Relaxed structures: In5Ga3P6Sb2

In In5Ga3P6Sb2, one In atom in 10 (next to 4 P) was replaced by Mg or Sn. All runs used one cell of 32 atoms, in which the atoms and the lattice relaxed.

In5Ga3P6Sb2 (Fmm2), relaxed in r2SCAN (VASP):
{"group": "Fmm2", "cell": {"a": 8.307, "b": 16.692, "c": 11.803}, "sites": [["Ga", "4a", 0, 0, 0.8626], ["Ga", "8c", 0, 0.2412, 0.3707], ["In", "4a", 0, 0, 0.373], ["In", "16e", 0.234, 0.1275, 0.6316], ["P", "8b", 0.25, 0.25, 0.2622], ["P", "8c", 0, 0.1281, 0.4925], ["P", "8d", 0.2373, 0, 0.752], ["Sb", "8c", 0, 0.1276, 0.9916]]}

Mg substituting for In (next to 4 P) in In5Ga3P6Sb2 (Fmm2), 1 in 10, relaxed in r2SCAN (VASP):
{"group": "Amm2", "cell": {"a": 8.301, "b": 16.631, "c": 11.842}, "sites": [["Ga", "2a", 0, 0, 0.8567], ["Ga", "2b", 0.5, 0, 0.3614], ["Ga", "4d", 0, 0.2423, 0.37], ["Ga", "4e", 0.5, 0.2398, 0.8725], ["In", "2a", 0, 0, 0.3728], ["In", "8f", 0.2329, 0.1255, 0.6324], ["In", "8f", 0.2686, 0.1287, 0.1308], ["Mg", "2b", 0.5, 0, 0.8728], ["P", "4c", 0.2406, 0, 0.7541], ["P", "4c", 0.2621, 0, 0.2513], ["P", "4d", 0, 0.129, 0.492], ["P", "4e", 0.5, 0.1268, 0.9926], ["P", "8f", 0.2501, 0.2492, 0.7627], ["Sb", "4d", 0, 0.1261, 0.992], ["Sb", "4e", 0.5, 0.1272, 0.4918]]}

Mg substituting for In (next to 4 P) in In5Ga3P6Sb2 (Fmm2), 1 in 10, relaxed in PBEsol (VASP):
{"group": "Amm2", "cell": {"a": 8.266, "b": 16.561, "c": 11.794}, "sites": [["Ga", "2a", 0, 0, 0.8563], ["Ga", "2b", 0.5, 0, 0.3613], ["Ga", "4d", 0, 0.2424, 0.3698], ["Ga", "4e", 0.5, 0.2396, 0.8724], ["In", "2a", 0, 0, 0.3727], ["In", "8f", 0.2325, 0.1256, 0.6322], ["In", "8f", 0.2686, 0.1289, 0.1312], ["Mg", "2b", 0.5, 0, 0.8728], ["P", "4c", 0.241, 0, 0.7538], ["P", "4c", 0.2616, 0, 0.2512], ["P", "4d", 0, 0.1289, 0.4918], ["P", "4e", 0.5, 0.1267, 0.9929], ["P", "8f", 0.2501, 0.249, 0.7629], ["Sb", "4d", 0, 0.1259, 0.9921], ["Sb", "4e", 0.5, 0.1273, 0.4918]]}

Sn substituting for In (next to 4 P) in In5Ga3P6Sb2 (Fmm2), 1 in 10, relaxed in r2SCAN (VASP):
{"group": "Amm2", "cell": {"a": 8.406, "b": 16.692, "c": 11.803}, "sites": [["Ga", "2a", 0, 0, 0.8663], ["Ga", "2b", 0.5, 0, 0.3632], ["Ga", "4d", 0, 0.2409, 0.3692], ["Ga", "4e", 0.5, 0.2414, 0.8693], ["In", "2a", 0, 0, 0.3731], ["In", "8f", 0.2325, 0.1285, 0.6309], ["In", "8f", 0.2655, 0.1269, 0.132], ["P", "4c", 0.2276, 0, 0.7514], ["P", "4c", 0.2634, 0, 0.2535], ["P", "4d", 0, 0.1285, 0.4927], ["P", "4e", 0.5, 0.127, 0.9924], ["P", "8f", 0.2501, 0.2498, 0.2626], ["Sb", "4d", 0, 0.1286, 0.993], ["Sb", "4e", 0.5, 0.1279, 0.4937], ["Sn", "2b", 0.5, 0, 0.8652]]}

Sn substituting for In (next to 4 P) in In5Ga3P6Sb2 (Fmm2), 1 in 10, relaxed in PBEsol (VASP):
{"group": "Amm2", "cell": {"a": 8.338, "b": 16.674, "c": 11.767}, "sites": [["Ga", "2a", 0, 0, 0.8662], ["Ga", "2b", 0.5, 0, 0.363], ["Ga", "4d", 0, 0.2404, 0.3695], ["Ga", "4e", 0.5, 0.241, 0.8691], ["In", "2a", 0, 0, 0.3737], ["In", "8f", 0.2332, 0.1286, 0.6311], ["In", "8f", 0.265, 0.1269, 0.1324], ["P", "4c", 0.231, 0, 0.7512], ["P", "4c", 0.2624, 0, 0.2532], ["P", "4d", 0, 0.1281, 0.4928], ["P", "4e", 0.5, 0.1271, 0.9926], ["P", "8f", 0.25, 0.2498, 0.2624], ["Sb", "4d", 0, 0.1288, 0.992], ["Sb", "4e", 0.5, 0.1281, 0.4924], ["Sn", "2b", 0.5, 0, 0.8676]]}
